Computed properties of LiNa2VSe4 (I-42m)

LiNa2VSe4 was built from KNa2VSe4 (I-42m) by replacing K by Li.

HSE06: hybrid DFT (VASP), gave the structure
r2SCAN: meta-GGA DFT (VASP), relaxed for itself
PET-OMat-S+D3(BJ): machine-learned potential, relaxed for itself
rSCAN: meta-GGA DFT (GPAW), at the HSE06 geometry

Computing times, on virtual CPUs of a shared Intel Xeon server
Method | k-points | One run
HSE06 (VASP) | 3×3×3 | not given
r2SCAN (VASP) | 5×5×5 | not given
rSCAN (GPAW) | 5×5×5 | 2.8 min on 2 CPUs
N12-SX (VASP) | 3×3×3 | not given
PET-OMat-S+D3(BJ) | n/a | under 1 s on 1 CPU
PBEsol+DMFT (w2dynamics) | 6×6×6 | not given
One run is the wall time to compute the 8-atom cell from scratch, at fixed geometry with those k-points, plus any analysis of its bands, orbitals and charges, which differs between methods. Semilocal runs correct the energies, forces and stresses of HSE06 (VASP) for a coarse k-mesh, and a single run's time leaves them out. DMFT's k-points and times are for primitive cells, which can have fewer atoms, and one run covers its bands and all the iterations of its loop.

The cell's proportions changed by 30% as it relaxed. A machine-learned potential finds that this structure, once disturbed, distorts and gains at least 44 meV per atom. The HSE06 k-mesh is coarse, which can put its gap about 0.05 eV off.

Tetragonal, I-42m (No. 121), with a = 7.813 Å, c = 6.701 Å
Na 4d (0, 1/2, 1/4)
Li 2a (0, 0, 0)
V 2b (0, 0, 1/2)
Se 8i (0.165, 0.165, 0.297)

Li has 4 Se at 2.70 Å; V has 4 Se at 2.27 Å.

At 0 K, PET-OMat-S+D3(BJ) finds it unstable, with imaginary vibration at the zone centre (down to 66i cm⁻¹).

Property | Method and value
Band gap (eV) | HSE06 gives 1.75, r2SCAN gives 1.03, rSCAN gives 1.03
Formation energy (eV/atom) | HSE06 gives −0.968, r2SCAN gives −1.032, PET-OMat-S+D3(BJ) gives −0.830
Volume per atom (Å³) | HSE06 gives 25.56, r2SCAN gives 25.42, PET-OMat-S+D3(BJ) gives 23.99
Harmonic-mean electron mass (m_e) | HSE06 gives 1.261, r2SCAN gives 1.281, rSCAN gives 1.210
Harmonic-mean hole mass (m_e) | HSE06 gives 0.73, r2SCAN gives 0.73, rSCAN gives 0.74

In HSE06 the gap is direct. SOGGA11 in the program VASP has no result, as it relaxes the parent to another structure. Dynamical mean-field theory (PBEsol+DMFT in w2dynamics; U = 4.9 eV and J = 0.64 eV on V d; a static U of 3 eV on Se p) describes the paramagnet at 600 K. Such results depend on U and J, and a gap is typically 0.6 eV off. The paramagnet is an insulator, whose states are 3% V d just below the gap and 70% just above. It has a gap of about 0.9 eV and no large unscreened d moment.